Relaxed structures: La3ZnO

One point defect at a time was put into La3ZnO: O vacancy; La vacancy (13-fold site); C interstitial. The perfect cell has 30 atoms. Its lattice was held, and the atoms relaxed.

La3ZnO (Imma), relaxed in r2SCAN+rVV10:
{"group": "Imma", "cell": {"a": 7.173, "b": 10.01, "c": 6.92}, "sites": [["La", "4e", 0, 0.25, 0.0732], ["La", "8g", 0.25, 0.0349, 0.75], ["O", "4a", 0, 0, 0], ["Zn", "4e", 0, 0.25, 0.5145]]}

A neutral O vacancy in La3ZnO (Imma), 30-atom cell, relaxed in r2SCAN:
{"group": "C2/m", "cell": {"a": 23.158, "b": 7.207, "c": 10.067, "beta": 115.77}, "sites": [["La", "4i", 0.0353, 0, 0.2909], ["La", "4i", 0.1423, 0.5, 0.3919], ["La", "4i", 0.1901, 0.5, 0.9417], ["La", "8j", 0.0829, 0.2498, 0.6227], ["La", "8j", 0.0832, 0.2522, 0.0378], ["La", "8j", 0.2497, 0.2488, 0.282], ["O", "2c", 0, 0, 0.5], ["O", "4i", 0.1656, 0.5, 0.666], ["O", "4i", 0.1664, 0.5, 0.1705], ["Zn", "4i", 0.0031, 0.5, 0.7505], ["Zn", "4i", 0.1641, 0, 0.9125], ["Zn", "4i", 0.1789, 0, 0.4295]]}

A neutral O vacancy in La3ZnO (Imma), 30-atom cell, relaxed in PBEsol:
{"group": "C2/m", "cell": {"a": 23.009, "b": 7.052, "c": 9.868, "beta": 115.4}, "sites": [["La", "4i", 0.0316, 0, 0.7767], ["La", "4i", 0.1465, 0.5, 0.8967], ["La", "4i", 0.1852, 0.5, 0.4337], ["La", "8j", 0.0824, 0.252, 0.123], ["La", "8j", 0.0832, 0.2491, 0.5503], ["La", "8j", 0.2491, 0.2485, 0.224], ["O", "2c", 0, 0, 0.5], ["O", "4i", 0.1656, 0.5, 0.1619], ["O", "4i", 0.1661, 0.5, 0.6657], ["Zn", "4i", 0.0013, 0.5, 0.255], ["Zn", "4i", 0.1663, 0, 0.4177], ["Zn", "4i", 0.1773, 0, 0.9256]]}

A neutral O vacancy in La3ZnO (Imma), 30-atom cell, relaxed in r2SCAN+rVV10:
{"group": "C2/m", "cell": {"a": 23.049, "b": 7.173, "c": 10.01, "beta": 115.74}, "sites": [["La", "4i", 0.035, 0, 0.2899], ["La", "4i", 0.1425, 0.5, 0.3921], ["La", "4i", 0.1896, 0.5, 0.9412], ["La", "8j", 0.0827, 0.2515, 0.0379], ["La", "8j", 0.083, 0.2495, 0.6221], ["La", "8j", 0.2494, 0.2487, 0.281], ["O", "2c", 0, 0, 0.5], ["O", "4i", 0.1657, 0.5, 0.6661], ["O", "4i", 0.166, 0.5, 0.1699], ["Zn", "4i", 0.0031, 0.5, 0.7503], ["Zn", "4i", 0.1644, 0, 0.9129], ["Zn", "4i", 0.1788, 0, 0.4298]]}

A neutral C interstitial in La3ZnO (Imma), 30-atom cell, relaxed in r2SCAN (doubtful: the cell, or its vacuum, may be too small for this result):
31
Lattice="-7.2072 0 0 0 -10.0668 0 -3.6036 -5.0334 10.4276" pbc="T T T"
O -0.108 -9.989 0.031
Zn -3.469 -7.456 0.063
Zn -3.521 -2.63 0.15
La -0.277 -7.522 0.337
La -5.01 -10.05 1.341
La -1.823 -4.607 1.602
La -5.462 -5.004 1.914
La -1.404 -10.475 2.108
La -3.263 -7.547 3.215
O -3.582 -10.062 3.477
Zn -7.23 -7.398 3.469
O -3.541 -5.031 3.501
Zn -7.034 -2.596 3.458
La -3.848 -2.494 3.752
La -5.696 -9.589 4.93
La -8.731 -5.046 4.962
La -2.097 -9.987 5.524
La -5.157 -5.413 5.459
La -6.911 -12.526 6.612
Zn -3.759 -12.348 6.903
Zn -3.644 -7.594 6.876
O -7.188 -4.926 6.888
O -7.198 -9.994 6.967
La -7.583 -7.464 7.387
La -9.412 -4.493 8.329
La -5.174 -10.018 8.495
La -8.753 -10.581 8.927
La -5.883 -5.035 9.071
C -8.172 -6.18 9.54
La -10.367 -7.463 10.059
O -10.718 -10.029 10.412

A neutral C interstitial in La3ZnO (Imma), 30-atom cell, relaxed in PBEsol (doubtful: the cell, or its vacuum, may be too small for this result):
31
Lattice="-7.0524 0 0 0 -9.8681 0 -3.5262 -4.934 10.3927" pbc="T T T"
O -0.092 -9.803 0.019
Zn -3.415 -7.272 0.078
Zn -3.412 -2.62 0.139
La -0.211 -7.364 0.271
La -4.916 -9.853 1.346
La -1.755 -4.629 1.644
La -5.329 -4.925 1.881
La -1.38 -10.18 2.084
La -3.27 -7.395 3.256
O -3.499 -9.859 3.434
Zn -7.058 -7.288 3.443
O -3.474 -4.93 3.496
Zn -6.906 -2.55 3.498
La -3.693 -2.447 3.658
La -5.502 -9.504 4.967
La -8.588 -4.956 4.994
La -1.98 -9.783 5.435
La -5.086 -5.203 5.41
La -6.808 -12.272 6.674
Zn -3.672 -12.08 6.81
O -7.039 -9.783 6.94
Zn -3.575 -7.425 6.859
O -7.066 -4.835 6.91
La -7.388 -7.311 7.316
La -9.228 -4.441 8.311
La -5.1 -9.805 8.512
La -8.6 -10.279 8.846
La -5.745 -4.938 9.027
C -7.988 -6.102 9.516
La -10.192 -7.32 10.087
O -10.483 -9.821 10.376

A neutral C interstitial in La3ZnO (Imma), 30-atom cell, relaxed in r2SCAN+rVV10 (doubtful: the cell, or its vacuum, may be too small for this result):
31
Lattice="-7.1733 0 0 0 -10.0101 0 -3.5866 -5.005 10.3807" pbc="T T T"
O -0.105 -9.936 0.028
Zn -3.455 -7.413 0.062
Zn -3.5 -2.623 0.151
La -0.269 -7.477 0.33
La -4.996 -9.991 1.341
La -1.809 -4.595 1.603
La -5.435 -4.978 1.902
La -1.404 -10.412 2.096
La -3.255 -7.504 3.204
Zn -7.002 -2.58 3.444
O -3.568 -10.006 3.458
Zn -7.195 -7.36 3.453
O -3.526 -5.003 3.488
La -3.824 -2.482 3.729
La -5.664 -9.543 4.909
La -8.695 -5.018 4.946
La -5.137 -5.376 5.432
La -2.08 -9.929 5.492
La -6.883 -12.453 6.588
Zn -3.624 -7.547 6.847
Zn -3.744 -12.278 6.867
O -7.164 -9.934 6.933
O -7.157 -4.898 6.864
La -7.542 -7.422 7.344
La -9.37 -4.466 8.29
La -5.154 -9.958 8.462
La -8.711 -10.513 8.883
La -5.848 -5.004 9.028
C -8.129 -6.148 9.501
La -10.327 -7.424 10.019
O -10.666 -9.97 10.363
